Orthorhombic Ag2HOI from first principles

Ag2HOI was modelled from Li2HOI (Pnma) by replacing Li by Ag.

How was it computed?
Structure relaxed by PBEsol in our DFT code. Also run on that structure: the hybrid B3LYP (VASP). Relaxed separately: the machine-learned potential SevenNet-l3i5.

Computing times, on virtual CPUs of a shared Intel Xeon (Granite Rapids) server
Method | k-points | One run
PBEsol (our DFT code) | 2×4×3 | 2.2 min on 1 CPU
r2SCAN (our DFT code) | 2×4×3 | 78 s on 1 CPU
B3LYP (VASP) | 1×2×2 | not given
SevenNet-l3i5 | n/a | 1 s on 1 CPU
One run is the wall time to compute the 20-atom cell from scratch, at fixed geometry with those k-points, plus any analysis of its bands, orbitals and charges, which differs between methods.

A machine-learned potential finds that this structure, once disturbed, distorts and gains at least 17 meV per atom. Spin-orbit coupling is left out of the properties listed below, though the crystal holds I. The formation energy's elemental references include the I2 molecule.

Where are the atoms?
The crystal is orthorhombic (Pnma). Its primitive cell in POSCAR format:
Ag2HOI
1.0
10.6763 0 0
0 5.789 0
0 0 6.5785
H Ag O I
4 8 4 4
Direct
0.5136 0.25 0.7454
0.0136 0.25 0.7546
0.4864 0.75 0.2546
0.9864 0.75 0.2454
0.8377 0.0018 0.4924
0.3377 0.4982 0.0076
0.1623 0.5018 0.5076
0.6623 0.9982 0.9924
0.1623 0.9982 0.5076
0.6623 0.5018 0.9924
0.8377 0.4982 0.4924
0.3377 0.0018 0.0076
0.5138 0.25 0.8944
0.0138 0.25 0.6056
0.4862 0.75 0.1056
0.9862 0.75 0.3944
0.6357 0.25 0.3907
0.1357 0.25 0.1093
0.3643 0.75 0.6093
0.8643 0.75 0.8907

What does the calculation predict?
Property | Method and value
Band gap (eV) | PBEsol gives 1.15, B3LYP gives 2.89
Formation energy (eV/atom) | PBEsol gives −0.405, SevenNet-l3i5 gives −0.409
Volume per atom (Å³) | PBEsol gives 20.33, SevenNet-l3i5 gives 24.06
Bulk modulus (GPa) | SevenNet-l3i5 gives 15

In PBEsol the gap is indirect; the valence edge is mainly Ag d and O p.

What is known of its stability?
At 0 K, PBEsol finds it unstable, with imaginary vibration at the zone centre (down to 34i cm⁻¹).